Monoclinic Ge3Zn5O8 from first principles

Ge3Zn5O8 was derived from Cd3Zn5O8 (Pm; itself made from ZnO by substitution) by replacing Cd by Ge.

Method
The geometry is from PBE (Quantum ESPRESSO, 45 Ry cutoff) under symmetry constraints. Single-point runs followed with the hybrid HSE06@PBE (GPAW). Values from the machine-learned potential MACE-MPA-0+D3(BJ) follow a separate relaxation.

Computing times, on virtual CPUs of a shared server
Method | k-points | One run
PBE (Quantum ESPRESSO) | 4×10×4 | 2.5 min on 16 CPUs
HSE06@PBE (GPAW) | 2×5×2 | not given
MACE-MPA-0+D3(BJ) | n/a | under 1 s on 1 CPU
One run is the wall time to compute the 16-atom cell from scratch, at fixed geometry with those k-points, plus any analysis of its bands, orbitals and charges, which differs between methods.

An atom moved by 0.9 Å as the cell relaxed, so its bonds may not be those that it was built with. A machine-learned potential finds that this structure, once disturbed, distorts and gains at least 17 meV per atom.

Structure
Monoclinic, Pm (No. 6), with a = 8.121 Å, b = 3.177 Å, c = 8.944 Å, β = 96.1°
O 1b (0.331, 1/2, 0.530), 1a (0.118, 0, 0.252), 1a (0.995, 0, 0.930), 1b (0.904, 1/2, 0.451), 1b (0.741, 1/2, 0.121), 1a (0.552, 0, 0.813), 1a (0.633, 0, 0.446), 1b (0.269, 1/2, 0.032)
Zn 1b (0.134, 1/2, 0.401), 1a (0.897, 0, 0.121), 1b (0.641, 1/2, 0.315), 1b (0.605, 1/2, 0.919), 1a (0.439, 0, 0.608)
Ge 1a (0.840, 0, 0.570), 1a (0.320, 0, 0.161), 1b (0.101, 1/2, 0.850)

Properties
Property | PBE | HSE06@PBE | MACE-MPA-0+D3(BJ)
Band gap (eV) | 1.57 | 2.40 | n/a
Formation energy (eV/atom) | −1.211 | n/a | −1.369
Volume per atom (Å³) | 14.34 | n/a | 13.73

In PBE the gap is indirect; the valence edge is mainly O p and Ge s.

Stability
At 0 K, MACE-MPA-0+D3(BJ) finds it unstable against strain.